Relaxed structures: Te11Se

Biaxial strain was applied to Te11Se in the (001) plane. Positive strain is tensile. Indices refer to the conventional cell of the ordered crystal (P1). On the hexagonal axes of the simpler crystal in which Se and Te aren't told apart, (001) is of the type {10-10}. The atoms and the rest of the lattice relaxed, so that the only stress is the imposed one.

Te11Se (C2), relaxed in PBEsol:
{"group": "C2", "cell": {"a": 14.863, "b": 8.596, "c": 5.903, "beta": 90.14}, "sites": [["Se", "2b", 0, 0.8762, 0.5], ["Te", "2b", 0, 0.3614, 0.5], ["Te", "4c", 0.0691, 0.0637, 0.8233], ["Te", "4c", 0.0703, 0.5766, 0.8314], ["Te", "4c", 0.1767, 0.3167, 0.1548], ["Te", "4c", 0.1787, 0.8178, 0.1711], ["Te", "4c", 0.2493, 0.1064, 0.4946]]}

Te11Se (C2), -2% biaxial strain in the (001) plane, relaxed in PBEsol:
12
Lattice="0.0132 -5.7855 0.0611 8.4131 -0.002 -0.0127 4.1844 -0.0882 7.6544" pbc="T T T"
Te 5.427 -1.96 0.039
Te 1.165 -1.984 0.057
Se 7.873 -3.866 0.983
Te 3.592 -3.897 1.138
Te 5.746 -5.81 2.751
Te 9.888 -5.791 2.805
Te 7.536 -1.993 3.793
Te 3.326 -1.899 3.886
Te 5.707 -3.913 4.927
Te 9.908 -3.878 4.97
Te 7.741 -0.152 6.581
Te 11.996 -5.81 6.681

Te11Se (C2), -1% biaxial strain in the (001) plane, relaxed in PBEsol:
12
Lattice="0.0134 -5.8445 0.0304 8.4989 -0.0021 -0.0089 4.2306 -0.0484 7.5498" pbc="T T T"
Te 1.164 -2.008 0.047
Te 5.466 -1.978 0.028
Se 7.966 -3.906 0.947
Te 3.635 -3.931 1.099
Te 5.811 -5.85 2.692
Te 10 -5.835 2.744
Te 7.604 -1.989 3.734
Te 3.347 -1.902 3.828
Te 5.777 -3.927 4.838
Te 10.016 -3.896 4.879
Te 7.826 -0.113 6.496
Te 12.128 -5.832 6.567

Te11Se (C2), +1% biaxial strain in the (001) plane, relaxed in PBEsol:
12
Lattice="0.0136 -5.9626 -0.0277 8.6706 -0.0021 -0.0052 4.3196 0.0247 7.3485" pbc="T T T"
Te 1.169 -2.051 0.033
Te 5.544 -2.014 0.015
Se 8.156 -3.975 0.886
Te 3.713 -4.009 1.027
Te 5.93 -5.941 2.563
Te 10.223 -5.929 2.621
Te 7.73 -1.982 3.616
Te 3.391 -1.904 3.72
Te 5.907 -3.961 4.671
Te 10.228 -3.93 4.711
Te 12.398 -5.883 6.34
Te 8 -0.049 6.31

Te11Se (C2), +2% biaxial strain in the (001) plane, relaxed in PBEsol:
12
Lattice="0.0138 -6.0216 -0.0519 8.7565 -0.0021 -0.0077 4.3603 0.0541 7.2618" pbc="T T T"
Te 1.166 -2.075 0.026
Te 5.575 -2.033 0.007
Se 8.254 -4.013 0.855
Te 3.754 -4.047 0.996
Te 5.99 -5.992 2.508
Te 10.335 -5.978 2.564
Te 7.791 -1.984 3.565
Te 3.409 -1.907 3.673
Te 5.973 -3.982 4.596
Te 10.336 -3.949 4.636
Te 12.53 -5.915 6.237
Te 8.08 -0.022 6.229

Te11Se (C2), +2% biaxial strain in the (001) plane, other dimensions held, relaxed in PBEsol:
12
Lattice="0.0138 -6.0216 0.0004 8.7565 -0.0021 0.0004 4.3673 -0.0106 7.4425" pbc="T T T"
Te 1.156 -2.069 0.033
Te 5.557 -2.03 0.022
Se 8.264 -4.009 0.893
Te 3.765 -4.046 1.048
Te 10.351 -6.011 2.71
Te 5.983 -0.009 2.653
Te 7.777 -2.019 3.681
Te 3.399 -1.948 3.78
Te 5.981 -4.02 4.737
Te 10.346 -3.987 4.781
Te 8.092 -0.076 6.411
Te 12.545 -5.973 6.47
